Relaxed structures: Al6MoWCo4

In Al6MoWCo4, every Al atom was replaced by Ge or Hf. Each began in the structure of Al6MoWCo4, and the atoms and the lattice relaxed within its symmetry.

Al6MoWCo4 (I4/mmm), spin-polarized, relaxed in PBEsol (our DFT code):
{"group": "I4/mmm", "cell": {"a": 3.888, "c": 19.892}, "sites": [["Al", "4d", 0, 0.5, 0.25], ["Al", "8g", 0, 0.5, 0.1023], ["Co", "4e", 0, 0, 0.1755], ["Co", "4e", 0, 0, 0.3245], ["Mo", "2b", 0, 0, 0.5], ["W", "2a", 0, 0, 0]]}

Al6MoWCo4 (I4/mmm), spin-polarized, relaxed in BEEF-vdW (VASP) (doubtful):
{"group": "I4/mmm", "cell": {"a": 3.991, "c": 19.439}, "sites": [["Al", "4d", 0, 0.5, 0.25], ["Al", "8g", 0, 0.5, 0.1012], ["Co", "4e", 0, 0, 0.1742], ["Co", "4e", 0, 0, 0.3257], ["Mo", "2b", 0, 0, 0.5], ["W", "2a", 0, 0, 0]]}

Al6MoWCo4 (I4/mmm), spin-polarized, relaxed in HSE06 (our DFT code) (doubtful):
{"group": "I4/mmm", "cell": {"a": 3.985, "c": 19.219}, "sites": [["Al", "4d", 0, 0.5, 0.25], ["Al", "8g", 0, 0.5, 0.1031], ["Co", "4e", 0, 0, 0.1734], ["Co", "4e", 0, 0, 0.3263], ["Mo", "2b", 0, 0, 0.5], ["W", "2a", 0, 0, 0]]}

Ge6MoWCo4 (I4/mmm), unstable to distortion according to a learned potential, relaxed in PBEsol (our DFT code):
{"group": "I4/mmm", "cell": {"a": 4.223, "c": 17.32}, "sites": [["Co", "4e", 0, 0, 0.1717], ["Co", "4e", 0, 0, 0.328], ["Ge", "4d", 0, 0.5, 0.25], ["Ge", "8g", 0, 0.5, 0.0917], ["Mo", "2b", 0, 0, 0.5], ["W", "2a", 0, 0, 0]]}

Ge6MoWCo4 (I4/mmm), unstable to distortion according to a learned potential, relaxed in HSE06 (our DFT code):
{"group": "I4/mmm", "cell": {"a": 4.24, "c": 17.07}, "sites": [["Co", "4e", 0, 0, 0.1721], ["Co", "4e", 0, 0, 0.3272], ["Ge", "4d", 0, 0.5, 0.25], ["Ge", "8g", 0, 0.5, 0.0923], ["Mo", "2b", 0, 0, 0.5], ["W", "2a", 0, 0, 0]]}

Hf6MoWCo4 (I4/mmm), relaxed in PBEsol (our DFT code):
{"group": "I4/mmm", "cell": {"a": 4.513, "c": 18.87}, "sites": [["Co", "4e", 0, 0, 0.1728], ["Co", "4e", 0, 0, 0.3274], ["Hf", "4d", 0, 0.5, 0.25], ["Hf", "8g", 0, 0.5, 0.088], ["Mo", "2b", 0, 0, 0.5], ["W", "2a", 0, 0, 0]]}

Hf6MoWCo4 (I4/mmm), relaxed in BEEF-vdW (VASP):
{"group": "I4/mmm", "cell": {"a": 4.57, "c": 19.177}, "sites": [["Co", "4e", 0, 0, 0.1729], ["Co", "4e", 0, 0, 0.3273], ["Hf", "4d", 0, 0.5, 0.25], ["Hf", "8g", 0, 0.5, 0.0877], ["Mo", "2b", 0, 0, 0.5], ["W", "2a", 0, 0, 0]]}

Hf6MoWCo4 (I4/mmm), relaxed in HSE06 (our DFT code):
{"group": "I4/mmm", "cell": {"a": 4.545, "c": 19.122}, "sites": [["Co", "4e", 0, 0, 0.174], ["Co", "4e", 0, 0, 0.3262], ["Hf", "4d", 0, 0.5, 0.25], ["Hf", "8g", 0, 0.5, 0.0866], ["Mo", "2b", 0, 0, 0.5], ["W", "2a", 0, 0, 0]]}

Hf6MoWCo4 (I4/mmm), held on the lattice of Al6MoWCo4, relaxed in r2SCAN (our DFT code):
{"group": "I4/mmm", "cell": {"a": 3.974, "c": 19.179}, "sites": [["Co", "4e", 0, 0, 0.1703], ["Co", "4e", 0, 0, 0.3296], ["Hf", "4d", 0, 0.5, 0.25], ["Hf", "8g", 0, 0.5, 0.0915], ["Mo", "2b", 0, 0, 0.5], ["W", "2a", 0, 0, 0]]}

Hf6MoWCo4 (I4/mmm), held on the lattice of Al6MoWCo4, relaxed in PBEsol (our DFT code):
{"group": "I4/mmm", "cell": {"a": 3.887, "c": 19.893}, "sites": [["Co", "4e", 0, 0, 0.1712], ["Co", "4e", 0, 0, 0.3289], ["Hf", "4d", 0, 0.5, 0.25], ["Hf", "8g", 0, 0.5, 0.0945], ["Mo", "2b", 0, 0, 0.5], ["W", "2a", 0, 0, 0]]}

Hf6MoWCo4 (I4/mmm), held on the lattice of Al6MoWCo4, relaxed in HSE06 (our DFT code):
{"group": "I4/mmm", "cell": {"a": 3.985, "c": 19.22}, "sites": [["Co", "4e", 0, 0, 0.1707], ["Co", "4e", 0, 0, 0.3293], ["Hf", "4d", 0, 0.5, 0.25], ["Hf", "8g", 0, 0.5, 0.0906], ["Mo", "2b", 0, 0, 0.5], ["W", "2a", 0, 0, 0]]}
